Monoclinic Hg4Mg6S2TeSe7 from first principles

This crystal was derived from Hg2Zn3SSe4 (R3m; itself made from Zn5SSe4 by substitution) by replacing Zn by Mg, then replacing 12.5% of the Se by Te in an ordered pattern.

How was it computed?
r2SCAN: meta-GGA DFT (VASP), gave the structure
HSE06: hybrid DFT (VASP), at the r2SCAN geometry

Computing times, on virtual CPUs of a shared Intel Xeon server
Method | k-points | One run
r2SCAN (VASP) | 5×3×1 | 5.5 min on 2 CPUs
r2SCANh (VASP) | 3×2×1 | 3.1 min on 8 CPUs
HSE06 (VASP) | 3×2×1 | 3 min on 8 CPUs
One run is the wall time to compute the 20-atom cell from scratch, at fixed geometry with those k-points, plus any analysis of its bands, orbitals and charges, which differs between methods.

Spin-orbit coupling is left out of the properties listed below, though the crystal holds Hg and Te. The formation energy's elemental references include the S8 molecule.

What does the calculation predict?
Method | Band gap (eV) | Formation energy (eV/atom) | Volume per atom (Å³)
r2SCAN | 0.12 | −0.956 | 27.36
HSE06 | 0.61 | n/a | n/a

The r2SCAN gap is so narrow that the bands may be crossed or inverted.

What is known of its stability?
At 0 K, the machine-learned potential MACE-MPA-0 finds no imaginary vibration in a supercell of 40 atoms. Its r2SCAN energy of mixing from Hg2Mg3SSe4 and Hg2Mg3STe4 in the R3m structure is −16 meV/atom.

Where are the atoms?
The crystal is monoclinic (Pm). Its primitive cell in POSCAR format:
Hg4Mg6S2TeSe7
1.0
0 -3.7013 2.137
-0.0053 3.6906 6.3923
-17.3432 -1.224 -2.12
S Mg Te Se Hg
2 6 1 7 4
Direct
0.5 0.4484 0.8634
0 0.9576 0.8609
0.5 0.4986 0.004
0 0.0021 0.0018
0.5 0.2949 0.3948
0 0.7991 0.3915
0.5 0.8994 0.1961
0 0.3983 0.1989
0 0.5579 0.6586
0.5 0.0515 0.6546
0 0.1446 0.4403
0.5 0.6462 0.4351
0.5 0.2474 0.2461
0 0.7488 0.2433
0.5 0.8494 0.0478
0 0.3493 0.0509
0 0.6068 0.8211
0.5 0.0996 0.8084
0 0.1948 0.5951
0.5 0.7053 0.5874